Al5Ga3P4As4 (P1)

This crystal was built from Al2PAs (C2/m; itself made from AlAs by substitution) by replacing 37.5% of the Al by Ga in an ordered pattern.

The geometry is from PBEsol (420 eV cutoff). Single-point runs followed with the hybrid HISS+SOC. Values from the hybrid HSE06 follow a separate relaxation.

Computing times, on virtual CPUs of a shared AMD EPYC server
Method | k-points | One run
PBEsol | 6×6×5 | 3.5 min on 1 CPU
r2SCAN | 6×6×5 | 92 s on 2 CPUs
HISS+SOC | 6×6×5 | 14 min on 16 CPUs
HSE06 | 6×6×5 | 6.1 min on 8 CPUs
One run is the wall time to compute the 16-atom cell from scratch, at fixed geometry with those k-points, plus any analysis of its bands, orbitals and charges, which differs between methods.

The formation energy's elemental references include orthorhombic P. HSE06 tends to make a metal's bands too wide and its moments too large, so a GGA is often nearer to measurement. HISS+SOC tends to make a metal's bands too wide and its moments too large, so a GGA is often nearer to measurement. HISS is a doubly range-separated hybrid on PBE, with exact exchange only at middle range. The density of states is a broadened average over interpolated bands, and can be 20% or more from the value at the Fermi level itself.

The crystal is triclinic (P1). Its primitive cell in POSCAR format:
Al5Ga3P4As4
1.0
-3.6853 -1.8147 -5.6233
-6.7779 1.82 -0.0326
-0.0008 7.2753 -0.0043
Ga Al P As
3 5 4 4
Direct
0.768 0.7228 0.5098
0.0015 0.0003 0.9995
0.4997 0.5012 0.9992
0.7679 0.724 0.0119
0.9985 0.9975 0.5018
0.2343 0.2758 0.9897
0.2314 0.2752 0.4891
0.5003 0.5017 0.4991
0.795 0.4575 0.8331
0.7937 0.4476 0.3358
0.2101 0.5467 0.6636
0.2076 0.544 0.169
0.703 0.0369 0.1662
0.7 0.0422 0.6667
0.2942 0.9632 0.3339
0.295 0.9635 0.8315

Property | Method and value
Formation energy (eV/atom) | PBEsol gives −0.198, HSE06 gives −0.214
Volume per atom (Å³) | PBEsol gives 17.28, HSE06 gives 17.38
Density of states within 0.4 eV of E_F (states/eV per atom) | PBEsol gives 0.32, HSE06 gives 0.22, HISS+SOC gives 0.21

It has no band gap in PBEsol, and the states at the Fermi level are mainly As p and P p. It has none in HISS+SOC or HSE06 either.

At 0 K, PBEsol finds no imaginary vibration at the zone centre. Its PBEsol energy of mixing from Al2PAs and Ga2PAs in the C2/m structure is +17 meV/atom.